Relaxed structures: MgZn4S4Te

In MgZn4S4Te, one S atom in 16 (site 3 of 4) was replaced by As or Sb. All runs used one cell of 40 atoms, in which the atoms and the lattice relaxed.

MgZn4S4Te (R3m), relaxed in PBEsol:
{"group": "R3m", "cell": {"a": 3.933, "c": 48.2}, "sites": [["Mg", "3a", 0, 0, 0.9973], ["S", "3a", 0, 0, 0.2169], ["S", "3a", 0, 0, 0.4873], ["S", "3a", 0, 0, 0.681], ["S", "3a", 0, 0, 0.9464], ["Te", "3a", 0, 0, 0.0853], ["Zn", "3a", 0, 0, 0.1396], ["Zn", "3a", 0, 0, 0.2651], ["Zn", "3a", 0, 0, 0.5357], ["Zn", "3a", 0, 0, 0.7287]]}

As substituting for S (site 3 of 4) in MgZn4S4Te (R3m), 1 in 16, spin-polarized, relaxed in r2SCAN:
{"group": "R3m", "cell": {"a": 7.888, "c": 48.991}, "sites": [["As", "3a", 0, 0, 0.2172], ["Mg", "3a", 0, 0, 0.9959], ["Mg", "9b", 0.1677, 0.3353, 0.3303], ["S", "3a", 0, 0, 0.4874], ["S", "3a", 0, 0, 0.6817], ["S", "3a", 0, 0, 0.9461], ["S", "9b", 0.0012, 0.5006, 0.6807], ["S", "9b", 0.0034, 0.5017, 0.4868], ["S", "9b", 0.1667, 0.3334, 0.5501], ["S", "9b", 0.1686, 0.3373, 0.2808], ["Te", "3a", 0, 0, 0.0859], ["Te", "9b", 0.0021, 0.5011, 0.0852], ["Zn", "3a", 0, 0, 0.142], ["Zn", "3a", 0, 0, 0.2654], ["Zn", "3a", 0, 0, 0.5363], ["Zn", "3a", 0, 0, 0.7283], ["Zn", "9b", 0.0002, 0.5001, 0.1403], ["Zn", "9b", 0.0022, 0.5011, 0.2647], ["Zn", "9b", 0.0028, 0.5014, 0.7274], ["Zn", "9b", 0.1668, 0.3336, 0.8694]]}

As substituting for S (site 3 of 4) in MgZn4S4Te (R3m), 1 in 16, spin-polarized, relaxed in PBEsol:
{"group": "R3m", "cell": {"a": 7.838, "c": 48.742}, "sites": [["As", "3a", 0, 0, 0.2171], ["Mg", "3a", 0, 0, 0.9957], ["Mg", "9b", 0.1678, 0.3357, 0.3302], ["S", "3a", 0, 0, 0.4874], ["S", "3a", 0, 0, 0.682], ["S", "3a", 0, 0, 0.9457], ["S", "9b", 0.0014, 0.5007, 0.6809], ["S", "9b", 0.0037, 0.5018, 0.4869], ["S", "9b", 0.1667, 0.3334, 0.55], ["S", "9b", 0.1686, 0.3372, 0.2805], ["Te", "3a", 0, 0, 0.0863], ["Te", "9b", 0.0027, 0.5013, 0.0855], ["Zn", "3a", 0, 0, 0.1422], ["Zn", "3a", 0, 0, 0.2654], ["Zn", "3a", 0, 0, 0.5362], ["Zn", "3a", 0, 0, 0.7286], ["Zn", "9b", 0.0004, 0.5002, 0.1403], ["Zn", "9b", 0.0007, 0.5004, 0.536], ["Zn", "9b", 0.0023, 0.5011, 0.2645], ["Zn", "9b", 0.0035, 0.5017, 0.7275]]}

Sb substituting for S (site 3 of 4) in MgZn4S4Te (R3m), 1 in 16, spin-polarized, relaxed in r2SCAN:
{"group": "R3m", "cell": {"a": 7.932, "c": 49.105}, "sites": [["Mg", "3a", 0, 0, 0.9961], ["Mg", "9b", 0.1684, 0.3369, 0.3313], ["S", "3a", 0, 0, 0.487], ["S", "3a", 0, 0, 0.6824], ["S", "3a", 0, 0, 0.9462], ["S", "9b", 0.001, 0.5005, 0.2169], ["S", "9b", 0.0019, 0.501, 0.6808], ["S", "9b", 0.0059, 0.5029, 0.4859], ["S", "9b", 0.1704, 0.3408, 0.2818], ["Sb", "3a", 0, 0, 0.2178], ["Te", "3a", 0, 0, 0.0858], ["Te", "9b", 0.0033, 0.5017, 0.0846], ["Zn", "3a", 0, 0, 0.1415], ["Zn", "3a", 0, 0, 0.269], ["Zn", "3a", 0, 0, 0.5355], ["Zn", "3a", 0, 0, 0.7291], ["Zn", "9b", 0.0013, 0.5007, 0.139], ["Zn", "9b", 0.0018, 0.5009, 0.2652], ["Zn", "9b", 0.0042, 0.5021, 0.7276], ["Zn", "9b", 0.0168, 0.5084, 0.5345]]}

Sb substituting for S (site 3 of 4) in MgZn4S4Te (R3m), 1 in 16, spin-polarized, relaxed in PBEsol:
{"group": "R3m", "cell": {"a": 7.88, "c": 48.849}, "sites": [["Mg", "3a", 0, 0, 0.0041], ["Mg", "9b", 0.004, 0.502, 0.0021], ["S", "3a", 0, 0, 0.0543], ["S", "3a", 0, 0, 0.3172], ["S", "3a", 0, 0, 0.513], ["S", "9b", 0.0074, 0.5037, 0.0518], ["S", "9b", 0.1673, 0.3346, 0.1165], ["S", "9b", 0.1678, 0.3355, 0.6524], ["S", "9b", 0.1697, 0.3394, 0.8474], ["Sb", "3a", 0, 0, 0.7823], ["Te", "3a", 0, 0, 0.9137], ["Te", "9b", 0.1688, 0.3375, 0.2485], ["Zn", "3a", 0, 0, 0.2705], ["Zn", "3a", 0, 0, 0.4646], ["Zn", "3a", 0, 0, 0.731], ["Zn", "3a", 0, 0, 0.8581], ["Zn", "9b", 0.1674, 0.3349, 0.1943], ["Zn", "9b", 0.1676, 0.3352, 0.0684], ["Zn", "9b", 0.1692, 0.3385, 0.6057], ["Zn", "9b", 0.1755, 0.3509, 0.7989]]}
